Relaxed structures: Mg3ZnO4

In Mg3ZnO4, every Mg atom was replaced by Ca, Cu, Cd or Sn. Each began in the structure of Mg3ZnO4, and the atoms and the lattice relaxed within its symmetry.

Sn3ZnO4 (Pm-3m), unstable to distortion according to a learned potential, relaxed in PBE (VASP):
{"group": "Pm-3m", "cell": {"a": 4.974}, "sites": [["O", "1b", 0.5, 0.5, 0.5], ["O", "3d", 0, 0, 0.5], ["Sn", "3c", 0, 0.5, 0.5], ["Zn", "1a", 0, 0, 0]]}
